Zr2V2Cu3AgGa8 (Fmm2)

Zr2V2Cu3AgGa8 was built from ZrVCu2Ge4 (P4mm) by replacing Ge by Ga, then replacing 25% of the Cu by Ag in an ordered pattern.

The geometry is from r2SCAN (500 eV cutoff) under symmetry constraints. Values from the hybrid HSE06 and PBEsol follow a separate relaxation.

Computing times, on virtual CPUs of a shared AMD EPYC server
Method | k-points | One run
r2SCAN | 6×6×6 | 4.7 min on 1 CPU
PBEsol | 6×6×6 | 2.9 min on 1 CPU
r2SCAN+D3(BJ)-ATM | 6×6×6 | 90 s on 2 CPUs
HSE06 | 6×6×6 | 2.3 min on 16 CPUs
One run is the wall time to compute the 16-atom cell from scratch, at fixed geometry with those k-points, plus any analysis of its bands, orbitals and charges, which differs between methods.

HSE06 tends to make a metal's bands too wide and its moments too large, so a GGA is often nearer to measurement. The density of states is a broadened average over interpolated bands, and can be 20% or more from the value at the Fermi level itself. A review of the runs doubts the density of states from r2SCAN, r2SCAN+D3(BJ)-ATM and HSE06, as a missing or small moment may come from starting with too little spin, or none.

data_Zr2V2Cu3AgGa8
_symmetry_space_group_name_H-M 'Fmm2'
_symmetry_Int_Tables_number 42
_cell_length_a 7.622
_cell_length_b 7.647
_cell_length_c 17.061
_cell_angle_alpha 90
_cell_angle_beta 90
_cell_angle_gamma 90
loop_
_atom_site_label
_atom_site_fract_x
_atom_site_fract_y
_atom_site_fract_z
V1 0 0.2536 0.0043
Ag1 0 0 0.8911
Cu1 0 0 0.3909
Cu2 0.25 0.25 0.3912
Ga1 0.2442 0 0.4943
Ga2 0 0.2434 0.2898
Ga3 0 0 0.1233
Ga4 0 0 0.6248
Ga5 0.25 0.25 0.1239
Zr1 0.2516 0 0.2584

Method | Formation energy (eV/atom) | Volume per atom (Å³) | Density of states within 0.4 eV of E_F (states/eV per atom)
r2SCAN | −0.183 | 15.54 | 0.54
HSE06 | −0.182 | 15.66 | 0.41
PBEsol | −0.206 | 15.23 | 0.59

It has no band gap in r2SCAN, and the states at the Fermi level are mainly V d, Zr d and Ga p. It has none in HSE06 either.

At 0 K, the machine-learned potential MACE-MPA-0 finds no imaginary vibration in a supercell of 64 atoms. Its r2SCAN energy of mixing from ZrVCu2Ga4 and ZrVAg2Ga4 in the P4mm structure is +25 meV/atom.